Relaxed structures: Mo3Si

One point defect at a time was put into Mo3Si: Si vacancy; Mo vacancy. The perfect cell has 32 atoms. Its lattice was held, and the atoms relaxed.

A neutral Mo vacancy in Mo3Si (Pm-3n), 32-atom cell, relaxed in LDA (VASP):
{"group": "I-4m2", "cell": {"a": 9.686, "c": 9.686}, "sites": [["Mo", "2b", 0, 0, 0.5], ["Mo", "2c", 0, 0.5, 0.25], ["Mo", "2d", 0, 0.5, 0.75], ["Mo", "4e", 0, 0, 0.2356], ["Mo", "4f", 0, 0.5, 0.5003], ["Mo", "16j", 0.1246, 0.2498, 0.8738], ["Mo", "16j", 0.1248, 0.2501, 0.3736], ["Si", "8i", 0, 0.2435, 0.1204], ["Si", "8i", 0, 0.2462, 0.6238]]}
